Computed properties of Hf5TiTe6 (P-62m)

This crystal was built from ZrTe (P-6m2) by replacing Zr by Ti, then replacing 83.3% of the Ti by Hf in an ordered pattern.

We optimised the atoms and lattice with plane-wave r2SCAN in our DFT code, keeping the symmetry. For comparison we relaxed it with the hybrid HSE06 (our DFT code), PBEsol (our DFT code) and the machine-learned potential PET-OMat-S.

Computing times, on virtual CPUs of a shared AMD EPYC server
Method | k-points | One run
r2SCAN (our DFT code) | 6×6×4 | 2.7 min on 1 CPU
PBEsol (our DFT code) | 6×6×4 | 85 s on 1 CPU
r2SCAN-L (VASP) | 6×6×4 | not given
r2SCAN+rVV10+SOC (our DFT code) | 6×6×4 | 3.3 min on 4 CPUs
HSE06 (our DFT code) | 6×6×4 | 3 min on 12 CPUs
PET-OMat-S | n/a | under 1 s on 1 CPU
PBEsol+DMFT (w2dynamics) | 6×6×4 | not given
One run is the wall time to compute the 12-atom cell from scratch, at fixed geometry with those k-points, plus any analysis of its bands, orbitals and charges, which differs between methods. DMFT's k-points and times are for primitive cells, which can have fewer atoms, and one run covers its bands and all the iterations of its loop.

HSE06 tends to make a metal's bands too wide and its moments too large, so a GGA is often nearer to measurement. The density of states is a broadened average over interpolated bands, and can be 20% or more from the value at the Fermi level itself.

Hexagonal, P-62m (No. 189), with a = 6.487 Å, c = 7.622 Å
Hf 2c (1/3, 2/3, 0), 2d (1/3, 2/3, 1/2), 1a (0, 0, 0)
Ti 1b (0, 0, 1/2)
Te 6i (0, 0.3293, 0.253)

Formation energy (eV/atom): r2SCAN gives −0.754, HSE06 gives −0.811, PBEsol gives −0.738, PET-OMat-S gives −0.661
Volume per atom (Å³): r2SCAN gives 23.14, HSE06 gives 22.85, PBEsol gives 22.36, PET-OMat-S gives 23.28
Bulk modulus (GPa): PET-OMat-S gives 102
Density of states within 0.4 eV of E_F (states/eV per atom): r2SCAN gives 0.25, HSE06 gives 0.17, PBEsol gives 0.26

It has no band gap in r2SCAN, and the states at the Fermi level are mainly Hf d and Ti d. It has none in HSE06 either. Dynamical mean-field theory (PBEsol+DMFT in w2dynamics; U = 3.7 eV and J = 0.57 eV on Ti d; a static U of 2 eV on Te p) describes the paramagnet at 600 K. Such results depend on U and J, and some true Mott insulators stay metals. The paramagnet is a Fermi liquid. It has a mass enhancement of 1.1 and no large unscreened d moment.

At 0 K, PET-OMat-S finds no imaginary vibration in a supercell of 48 atoms. Its r2SCAN energy of mixing from TiTe and HfTe in the P-6m2 structure is +4 meV/atom.